Relaxed structures: SiWO4

Films of SiWO4 with (100) faces were cut to different thicknesses. Each has the bulk's composition, and bare surfaces. Indices refer to the conventional cell of the ordered crystal (Cmmm). The in-plane lattice was held at the bulk's, and all atoms relaxed.

The (100) surface of SiWO4 (Cmmm), 6.4 Å film, relaxed in PBEsol:
12
Lattice="6.5907 0 0 0 2.6778 0 0 0 18.5467" pbc="T T F"
O 3.295 1.339 6.277
Si 3.295 0 7.251
O 1.375 0 7.453
O 5.216 0 7.453
W 0 1.339 8.027
O 3.295 1.339 8.628
O 0 1.339 9.919
W 3.295 1.339 10.519
O 1.92 0 11.094
O 4.67 0 11.094
Si 0 0 11.295
O 0 1.339 12.27

The (100) surface of SiWO4 (Cmmm), 9.5 Å film, relaxed in PBEsol:
18
Lattice="6.5907 0 0 0 2.6778 0 0 0 21.7284" pbc="T T F"
O 3.295 1.339 6.436
O 1.379 0 7.343
O 5.212 0 7.343
Si 3.295 0 7.418
W 0 1.339 7.833
O 3.295 1.339 8.825
O 0 1.339 9.718
Si 0 0 10.864
O 1.747 0 10.864
O 4.844 0 10.864
W 3.295 1.339 10.864
O 0 1.339 12.01
O 3.295 1.339 12.903
W 0 1.339 13.895
Si 3.295 0 14.311
O 1.379 0 14.385
O 5.212 0 14.385
O 3.295 1.339 15.292

The (100) surface of SiWO4 (Cmmm), 12.7 Å film, relaxed in PBEsol:
24
Lattice="6.5907 0 0 0 2.6778 0 0 0 24.9101" pbc="T T F"
O 3.295 1.339 6.326
Si 3.295 0 7.305
O 1.373 0 7.397
O 5.217 0 7.397
W 0 1.339 7.938
O 3.295 1.339 8.696
O 0 1.339 9.826
W 3.295 1.339 10.646
O 1.781 0 10.886
O 4.809 0 10.886
Si 0 0 11.057
O 0 1.339 12.167
O 3.295 1.339 12.743
Si 3.295 0 13.853
O 1.514 0 14.024
O 5.077 0 14.024
W 0 1.339 14.264
O 3.295 1.339 15.084
O 0 1.339 16.214
W 3.295 1.339 16.972
O 1.922 0 17.513
O 4.669 0 17.513
Si 0 0 17.605
O 0 1.339 18.584
